Monoclinic Ge3C from first principles

Ge3C was built from Ge3Si (P21/m; itself made from Ge by substitution) by replacing Si by C.

The geometry is from r2SCAN (VASP, 520 eV cutoff) under symmetry constraints. Values from the machine-learned potential PET-OMAD-S follow a separate relaxation.

Computing times, on virtual CPUs of a shared server
Method | k-points | One run
r2SCAN (VASP) | 6×10×6 | not given
r2SCAN (GPAW) | 6×10×6 | 3.5 min on 8 CPUs
PET-OMAD-S | n/a | under 1 s on 1 CPU
One run is the wall time to compute the 8-atom cell from scratch, at fixed geometry with those k-points, plus any analysis of its bands, orbitals and charges, which differs between methods.

A machine-learned potential finds that this structure, once disturbed, distorts and gains at least 374 meV per atom. The density of states is a broadened average over interpolated bands, and can be 20% or more from the value at the Fermi level itself. The formation energy's elemental references include diamond-cubic C.

The crystal is monoclinic (P21/m). Its primitive cell in POSCAR format:
Ge3C
1.0
6.0132 0 0.0339
0 3.7244 0
0.036 0 6.2563
C Ge
2 6
Direct
0.9523 0.25 0.9431
0.0477 0.75 0.0569
0.4452 0.25 0.6017
0.6146 0.25 0.9407
0.0485 0.25 0.6252
0.9515 0.75 0.3748
0.3854 0.75 0.0593
0.5548 0.75 0.3983

At 0 K, PET-OMAD-S finds it unstable, with imaginary vibration at the zone centre (down to 586i cm⁻¹). In r2SCAN it is unstable against its elements.

Property | Method and value
Formation energy (eV/atom) | r2SCAN gives 0.845, PET-OMAD-S gives 0.790
Volume per atom (Å³) | r2SCAN gives 17.51, PET-OMAD-S gives 17.22
Density of states at E_F (states/eV per atom) | r2SCAN gives 0.15

It has no band gap in r2SCAN, and the states at the Fermi level are mainly Ge p.